Computed properties of VAuZn2 (P4/mmm)

This crystal was built from MnAuZn2 (P4/mmm; itself made from MnZn by substitution) by replacing Mn by V.

Structure relaxed by PBEsol in the program VASP. Also run on that structure: r2SCAN+rVV10 (VASP). Relaxed separately: the machine-learned potential PET-OMat-S.

Computing times, on virtual CPUs of a shared server
Method | k-points | One run
PBEsol (VASP) | 13×13×5 | 43 s on 1 CPU
r2SCAN+rVV10 (VASP) | 13×13×5 | 4 min on 2 CPUs
PET-OMat-S | n/a | under 1 s on 1 CPU
One run is the wall time to compute the 4-atom cell from scratch, at fixed geometry with those k-points, plus any analysis of its bands, orbitals and charges, which differs between methods.

The density of states is a broadened average over interpolated bands, and can be 20% or more from the value at the Fermi level itself. The Fermi velocity is from interpolated bands, which at times puts it 10 to 20% too low.

The crystal is tetragonal, P4/mmm (No. 123), with a = 2.733 Å, c = 7.695 Å. Its sites are V 1a (0, 0, 0); Zn 2h (1/2, 1/2, 0.240); Au 1b (0, 0, 1/2).

Property | PBEsol | PET-OMat-S | r2SCAN+rVV10
Formation energy (eV/atom) | −0.068 | −0.070 | n/a
Volume per atom (Å³) | 14.37 | 15.10 | n/a
Bulk modulus (GPa) | n/a | 125 | n/a
Density of states at E_F (states/eV per atom) | 0.60 | n/a | 0.53
Mean Fermi velocity (10⁵ m/s) | 3.9 | n/a | 4.3

It has no band gap in PBEsol, and the states at the Fermi level are mainly V d.

At 0 K, PET-OMat-S finds it unstable, with imaginary vibration in a supercell of 64 atoms (down to 29i cm⁻¹).